Pb2RuNbO6 (P4/mbm)

Pb2RuNbO6 was derived from Sr2RuNbO6 (I4/m; itself made from SrRuO3 by substitution) by replacing Sr by Pb, then rearranging the Nb and Ru atoms into a pattern of space group P4/mbm.

The geometry is from PBE (VASP, 520 eV cutoff) under symmetry constraints. Single-point runs followed with r2SCAN (VASP). Values from the machine-learned potential MACE-MPA-0 follow a separate relaxation.

Computing times, on virtual CPUs of a shared server
Method | k-points | One run
PBE (VASP) | 6×6×4 | 3.1 min on 12 CPUs
r2SCAN (VASP) | 6×6×4 | 15 min on 8 CPUs
MACE-MPA-0 | n/a | under 1 s on 1 CPU
One run is the wall time to compute the 20-atom cell from scratch, at fixed geometry with those k-points, plus any analysis of its bands, orbitals and charges, which differs between methods.

The density of states is a broadened average over interpolated bands, and can be 20% or more from the value at the Fermi level itself. PBE often misses the gap of magnetic compounds like this one. Bulk Pb2RuNbO6 (P4/mbm order) was computed with parallel spins. At its relaxed geometry under PBE, one antiparallel start ends about 25 meV per magnetic atom higher, and no other order was tried.

The crystal is tetragonal, P4/mbm (No. 127), with a = 5.714 Å, c = 8.078 Å. Its sites are O 4h (0.196, 0.304, 1/2), 4g (0.260, 0.240, 0), 4e (0, 0, 0.246); Pb 4f (0, 1/2, 0.271); Nb 2a (0, 0, 0); Ru 2b (0, 0, 1/2).

At 0 K, MACE-MPA-0 finds it unstable, with imaginary vibration at the zone centre (down to 53i cm⁻¹). In PBE another ordering, of space group I4/m, lies 7 meV/atom lower.

Property | PBE | MACE-MPA-0 | r2SCAN
Formation energy (eV/atom) | −1.591 | −1.681 | n/a
Spin moment per atom (μB) | 0.10 | n/a | 0.10
Volume per atom (Å³) | 13.19 | 13.54 | n/a
Bulk modulus (GPa) | n/a | 157 | n/a
Density of states within 0.4 eV of E_F (states/eV per atom) | 0.32 | n/a | 0.25

It has no band gap in PBE, and the states at the Fermi level are mainly Ru d and O p.